CsK2NiF6 (P-1)

The starting structure is that of Cs3VF6 (Fm-3m), with V replaced by Ni, and the Cs on one of its sites replaced by K.

Method
VASP relaxed the atoms and the lattice in PBE+U, with PBE PAW potentials (F, K_sv, Ni_pv, Cs_sv), a 520 eV cutoff, Gaussian smearing of 0.05 eV, U = 6.2 eV on Ni d and 4×4×4 k-points along the computed cell's own vectors. r2SCAN was run once at that geometry, with no U, from the same starting spins. The spins are collinear and spin–orbit coupling is left out, so no moment has an orbital part. An atom's moment is the part within a sphere round it, so the atoms' moments needn't add up to the cell's. In a test, such moments on V to Ni lay typically 0.2 to 0.4 μB from measured ordered moments. In a test, a search of spin orders like the one below ended with antiparallel spins for three in four known antiferromagnets, and with parallel ones for seven in eight ferromagnets.

Computing times, on virtual CPUs of a shared Intel Xeon server
Method | k-points | Work | Runs | Total CPU time
PBE+U (VASP) | 4×4×4 | 1 cell of 10 atoms, relaxed | 45 | 32 h
r2SCAN (VASP) | 4×4×4 | 1 cell of 10 atoms, fixed geometry | 1 | 51 min
A total includes any relaxation, mostly from another method's geometry, and further runs for band edges, spin states, other properties or references, whose cells and meshes can differ.

The PBE+U formation energy is against the pure elements, each relaxed by the same method but with no U on Ni. It includes the fitted corrections of Wang et al. (2021) that the Materials Project uses: −0.462 eV for each F and −2.541 eV for each Ni. In a test on known compounds, such values lay typically 0.05 eV per atom from measured enthalpies, and over 0.18 in one case of ten. It doesn't show whether the crystal is stable against other compounds.

Results
Net spin moment of the 10-atom cell: PBE+U gives 1.00 μB, r2SCAN gives 1.00 μB
Formation energy: PBE+U gives −2.621 eV/atom
Volume: PBE+U gives 20.59 Å³ per atom

In PBE+U the state given has parallel spins, and a gap at the computed k-points. Its spins started with sizes of 1 μB on Ni. The crystal was first relaxed from a start with parallel spins, and two other patterns of signs were then tried at that geometry. The first state was taken further. The nearest other had antiparallel spins that cancel, and lay 49 meV per atom of Ni above it. An order that wasn't tried may lie lower. The same was done from high starting moments on Ni, which ended 68 meV per atom higher, with up to 2.3 μB on Ni. While the symmetry was kept, the lowest of these states had partly filled d levels and no gap. So it was relaxed again with no symmetry, which lets the d orbitals fill otherwise. That lowered it by 94 meV per atom, and gave the structure and values here. The orders weren't compared again. Any distortions of under 0.02 Å were then averaged out. The crystal started in the space group Fm-3m and ended in P-1. That change may belong to this one state at 0 K, and need not be seen in a sample.

Structure
The crystal is triclinic (P-1). Its 10-atom cell in JSON:
{"lattice_angstrom": [[-0.0421, 4.1248, 4.1712], [4.3691, -0.0922, 4.2213], [5.2859, 5.0916, -1.0089]], "species": ["F", "F", "F", "F", "F", "F", "K", "K", "Ni", "Cs"], "fractional": [[0.738, 0.2535, 0.1708], [0.2551, 0.7491, 0.8298], [0.2401, 0.8623, 0.1574], [0.753, 0.1403, 0.8432], [0.1416, 0.2489, 0.8302], [0.8515, 0.7537, 0.1704], [0.2873, 0.3016, 0.1183], [0.7058, 0.701, 0.8824], [0.9965, 0.0013, 0.0003], [0.4965, 0.5013, 0.5003]]}

Spin moments in μB, in the same order of atoms:
PBE+U: 0.06 0.06 −0.03 −0.03 −0.03 −0.03 0.00 0.00 1.01 0.00
r2SCAN: 0.08 0.08 −0.02 −0.02 −0.02 −0.02 0.00 0.00 0.89 0.00